Computed properties of Mo2SeTe3 (P-6m2)

This crystal was modelled from Mo2SeTe3 (P-3m1; itself made from MoTe2 by substitution) by rearranging the Se and Te atoms into a pattern of space group P3m1.

rev-vdW-DF2: plane-wave DFT (Quantum ESPRESSO), gave the structure
HSE06@PBE: hybrid DFT (GPAW), at the rev-vdW-DF2 geometry
TASK: meta-GGA DFT (GPAW), at the rev-vdW-DF2 geometry

Computing times, on virtual CPUs of a shared server
Method | k-points | One run
rev-vdW-DF2 (Quantum ESPRESSO) | 9×9×1 | not given
TASK (GPAW) | 9×9×1 | 7 min on 2 CPUs
HSE06@PBE (GPAW) | 5×5×1 | 3.2 min on 4 CPUs
One run is the wall time to compute the 12-atom cell from scratch, at fixed geometry with those k-points, plus any analysis of its bands, orbitals and charges, which differs between methods.

The HSE06@PBE k-mesh misses a band edge, which was reached by a step of 0.43 eV along the rev-vdW-DF2 bands. Spin-orbit coupling is left out of the properties listed below, though the crystal holds Te.

The crystal is hexagonal (P-6m2). Its primitive cell in POSCAR format:
Mo2SeTe3
1.0
3.4843 0 0
-1.7422 3.0175 0
0 0 27.6974
Se Te Mo
2 6 4
Direct
0.3333 0.6667 0.3204
0.3333 0.6667 0.4372
0.6667 0.3333 0.6885
0.6667 0.3333 0.0691
0.6667 0.3333 0.2021
0.3333 0.6667 0.8123
0.6667 0.3333 0.5555
0.3333 0.6667 0.9453
0.3333 0.6667 0.1356
0.6667 0.3333 0.3788
0.3333 0.6667 0.622
0.6667 0.3333 0.8788

At 0 K, local-orbital LDA in the program CP2K finds no imaginary vibration at the zone centre. In rev-vdW-DF2 another ordering, of space group P3m1, lies 3 meV/atom lower.

Property | Method and value
Band gap (eV) | rev-vdW-DF2 gives 0.29, HSE06@PBE gives 0.81, TASK gives 0.20
Formation energy (eV/atom) | rev-vdW-DF2 gives −0.313
Volume per atom (Å³) | rev-vdW-DF2 gives 24.27

The rev-vdW-DF2 gap is so narrow that the bands may be crossed or inverted. In VASP, rev-vdW-DF2 gives a band gap of 0.38 eV.